Relaxed structures: PbO

Biaxial strain was applied to a sheet of PbO in its plane. Positive strain is tensile. Only the atoms relaxed in the strained cells.

A sheet of PbO, +0.75% biaxial strain in its plane, relaxed in PBE (VASP):
4
Lattice="4.0774 0 0 0 4.0774 0 0 0 15.3742" pbc="T T F"
Pb 2.039 0 6.501
O 0 0 7.687
O 2.039 2.039 7.687
Pb 0 2.039 8.873

A sheet of PbO, +1.5% biaxial strain in its plane, relaxed in PBE (VASP):
4
Lattice="4.1078 0 0 0 4.1078 0 0 0 15.3742" pbc="T T F"
Pb 2.054 0 6.513
O 0 0 7.687
O 2.054 2.054 7.687
Pb 0 2.054 8.861

A sheet of PbO, +3% biaxial strain in its plane, relaxed in PBE (VASP):
4
Lattice="4.1685 0 0 0 4.1685 0 0 0 15.3742" pbc="T T F"
Pb 2.084 0 6.539
O 0 0 7.687
O 2.084 2.084 7.687
Pb 0 2.084 8.835
